Relaxed structures: In2SbBi

The amount of Sn in In2SbBi was varied, by putting it in place of one Sb atom in cells of 32 and 16 atoms. In each cell the atoms and the lattice relaxed.

In2SbBi (P4mm), relaxed in PBE (GPAW):
{"group": "P4mm", "cell": {"a": 4.913, "c": 4.991}, "sites": [["Bi", "1b", 0.5, 0.5, 0.3809], ["In", "2c", 0, 0.5, 0.9951], ["Sb", "1a", 0, 0, 0.629]]}

Sn substituting for Sb in In2SbBi (P4mm), 12.5% Sn, relaxed in PBE (GPAW):
{"group": "I4mm", "cell": {"a": 9.857, "c": 19.744}, "sites": [["Bi", "8c", 0.2481, 0.2481, 0.0973], ["Bi", "8c", 0.2499, 0.2499, 0.3471], ["In", "8d", 0, 0.2432, 0.2469], ["In", "8d", 0, 0.2499, 0.9979], ["In", "8d", 0, 0.2523, 0.5002], ["In", "8d", 0, 0.2526, 0.7501], ["Sb", "2a", 0, 0, 0.4083], ["Sb", "2a", 0, 0, 0.6605], ["Sb", "2a", 0, 0, 0.9045], ["Sb", "4b", 0, 0.5, 0.1579], ["Sb", "4b", 0, 0.5, 0.4063], ["Sn", "2a", 0, 0, 0.1405]]}

Sn substituting for Sb in In2SbBi (P4mm), 25% Sn, relaxed in PBE (GPAW):
{"group": "I4mm", "cell": {"a": 9.831, "c": 9.885}, "sites": [["Bi", "8c", 0.2428, 0.2428, 0.8013], ["In", "8d", 0, 0.2482, 0.4983], ["In", "8d", 0, 0.2513, 0.006], ["Sb", "2a", 0, 0, 0.1857], ["Sb", "4b", 0, 0.5, 0.1904], ["Sn", "2a", 0, 0, 0.7112]]}
